Crystal record: W2Mo3Ni (Pmmm)

The starting structure is that of Mo (Fm-3m), with 1/6 of the Mo replaced by Ni and 1/3 of the Mo replaced by W in one ordered arrangement.

Method
We optimised the atoms and lattice with plane-wave r2SCAN in our DFT code, keeping the symmetry. For comparison we relaxed it with the hybrid HSE06 (our DFT code) and PBEsol (our DFT code).

Computing times, on virtual CPUs of a shared AMD EPYC server
Method | k-points | One run
r2SCAN (our DFT code) | 14×9×5 | 66 s on 1 CPU
r2SCAN (VASP) | 14×9×5 | not given
PBEsol (our DFT code) | 14×9×5 | 43 s on 1 CPU
r2SCAN-L (VASP) | 14×9×5 | not given
r2SCAN+rVV10 (our DFT code) | 14×9×5 | 33 s on 1 CPU
HSE06 (our DFT code) | 11×7×4 | 38 s on 4 CPUs
One run is the wall time to compute the 6-atom cell from scratch, at fixed geometry with those k-points, plus any analysis of its bands, orbitals and charges, which differs between methods.

A machine-learned potential finds that this structure, once disturbed, distorts and gains at least 192 meV per atom. The properties listed below are for a state with no moment on Ni. HSE06 tends to make a metal's bands too wide and its moments too large, so a GGA is often nearer to measurement. The density of states is a broadened average over interpolated bands, and can be 20% or more from the value at the Fermi level itself.

Structure
data_W2Mo3Ni
_symmetry_space_group_name_H-M 'Pmmm'
_symmetry_Int_Tables_number 47
_cell_length_a 2.587
_cell_length_b 4.141
_cell_length_c 8.504
_cell_angle_alpha 90
_cell_angle_beta 90
_cell_angle_gamma 90
loop_
_atom_site_label
_atom_site_fract_x
_atom_site_fract_y
_atom_site_fract_z
Ni1 0.5 0.5 0
Mo1 0.5 0.5 0.3233
Mo2 0 0 0.5
W1 0 0 0.1545

Stability
At 0 K, PBEsol finds it unstable, with imaginary vibration at the zone centre (down to 91i cm⁻¹). In r2SCAN it is unstable against its elements.

Properties
Property | r2SCAN | HSE06 | PBEsol
Formation energy (eV/atom) | 0.374 | 0.447 | 0.322
Volume per atom (Å³) | 15.18 | 15.05 | 14.92
Density of states at E_F (states/eV per atom) | 0.99 | 0.67 | 1.04
Highest phonon at Γ (cm⁻¹) | n/a | 247 | 249

It has no band gap in r2SCAN, and the states at the Fermi level are mainly Mo d and W d. It has none in HSE06 either. The force field EAM has no result, as it relaxes the crystal to another structure.